Crystal record: Ga5Te3S2 (I4/mmm)

This crystal was modelled from In5Te3S2 (I4/mmm; itself made from InTe by substitution) by replacing In by Ga.

How was it computed?
The geometry is from PBEsol (VASP, 450 eV cutoff) under symmetry constraints. Values from the machine-learned potential PET-OMAD-S follow a separate relaxation.

Computing times, on virtual CPUs of a shared server
Method | k-points | One run
PBEsol (VASP) | 8×8×8 | 3.2 min on 4 CPUs
PET-OMAD-S | n/a | under 1 s on 1 CPU
One run is the wall time to compute the 10-atom cell from scratch, at fixed geometry with those k-points, plus any analysis of its bands, orbitals and charges, which differs between methods.

A machine-learned potential finds that this structure, once disturbed, distorts and gains at least 37 meV per atom. The density of states is a broadened average over interpolated bands, and can be 20% or more from the value at the Fermi level itself. The formation energy's elemental references include the S8 molecule.

Where are the atoms?
The crystal is tetragonal (I4/mmm). Its primitive cell in extended XYZ format, in Å:
10
Lattice="0 0 3.9475 -3.9475 0 0 1.9737 -14.1959 1.9737" pbc="T T T"
S 0 -11.46 3.947
S -1.974 -2.736 1.974
Ga 0 -2.824 3.947
Ga -1.974 -5.142 1.974
Ga 0 -9.054 3.947
Ga -1.974 -11.372 1.974
Ga -1.974 0 1.974
Te 0 -5.657 3.947
Te -1.974 -8.539 1.974
Te 0 0 0

What does the calculation predict?
Property | Method and value
Formation energy (eV/atom) | PBEsol gives −0.267, PET-OMAD-S gives −0.270
Volume per atom (Å³) | PBEsol gives 22.12, PET-OMAD-S gives 22.03
Density of states at E_F (states/eV per atom) | PBEsol gives 0.35

It has no band gap in PBEsol, and the states at the Fermi level are mainly Ga s and Te p.

What is known of its stability?
At 0 K, PET-OMAD-S finds it unstable, with imaginary vibration at the zone centre (down to 73i cm⁻¹).